Computed properties of GeHf2C2Sn (P3m1)

This crystal was built from GeSi2C2Sn (P3m1; itself made from SiC by substitution) by replacing Si by Hf.

Method
Quantum ESPRESSO relaxed the cell in LDA, with PseudoDojo 0.4.1 norm-conserving LDA pseudopotentials, cutoffs of 80 Ry for the orbitals and 320 Ry for the density, and Gaussian smearing of 0.1 eV. That geometry also served for LAK (VASP). A copy was also relaxed with the machine-learned potential PET-MAD-S 1.6.

Computing times, on virtual CPUs of a shared server
Method | k-points | One run
LDA (Quantum ESPRESSO) | 12×12×4 | 2.2 min on 8 CPUs
LAK (VASP) | 12×12×4 | not given
PET-MAD-S 1.6 | n/a | under 1 s on 1 CPU
One run is the wall time to compute the 6-atom cell from scratch, at fixed geometry with those k-points, plus any analysis of its bands, orbitals and charges, which differs between methods.

A machine-learned potential finds that this structure, once disturbed, distorts and gains at least 8 meV per atom. The density of states is a broadened average over interpolated bands, and can be 20% or more from the value at the Fermi level itself. The formation energy's elemental references include diamond-cubic C.

Structure
The crystal is trigonal (P3m1). Its primitive cell in fractional coordinates:
a, b, c = 3.441, 3.441, 10.332 Å; α, β, γ = 90°, 90°, 120°
C 0 0 0.9747
C 0.3333 0.6667 0.6993
Hf 0 0 0.173
Hf 0.3333 0.6667 0.9085
Ge 0.6667 0.3333 0.369
Sn 0.6667 0.3333 0.6255

Properties
Property | Method and value
Formation energy (eV/atom) | LDA gives 0.143, PET-MAD-S 1.6 gives 0.078
Volume per atom (Å³) | LDA gives 17.66, PET-MAD-S 1.6 gives 18.47
Bulk modulus (GPa) | PET-MAD-S 1.6 gives 113
Density of states at E_F (states/eV per atom) | LDA gives 0.34, LAK gives 0.26

It has no band gap in LDA.

Stability
At 0 K, PET-MAD-S 1.6 finds it unstable, with imaginary vibration in a supercell of 24 atoms (down to 76i cm⁻¹). In LDA it is unstable against its elements.